Relaxed structures: SnGeO4

One point defect at a time was put into SnGeO4: Sn-on-Ge antisite; Sn vacancy. The perfect cell has 24 atoms. Its lattice was held, and the atoms relaxed.

A neutral Sn-on-Ge antisite in SnGeO4 (Pmn21), 24-atom cell, relaxed in PBEsol (VASP):
24
Lattice="-3.066 0 -4.5753 3.066 0 -4.5753 0 -9.2318 0" pbc="T T T"
Sn 0 -5.658 -9.133
O 0 -7.168 -7.829
O 0 -2.739 -7.731
Sn -1.533 -8.023 -6.862
Sn 1.533 -8.023 -6.862
O 0 -8.985 -5.954
O 0 -4.374 -5.989
O -1.531 -2.174 -5.57
O 1.531 -2.174 -5.57
O -1.427 -6.548 -5.426
O 1.427 -6.548 -5.426
Ge 0 -5.674 -4.57
Sn 0 -1.258 -4.592
O -1.532 -0.323 -3.659
O 1.532 -0.323 -3.659
O -1.435 -4.804 -3.641
O 1.435 -4.804 -3.641
O 0 -7.038 -3.21
O 0 -2.647 -3.114
Ge -1.523 -3.512 -2.292
Ge 1.523 -3.512 -2.292
O 0 -4.29 -1.435
O 0 -8.921 -1.337
Sn 0 -1.26 -0.012
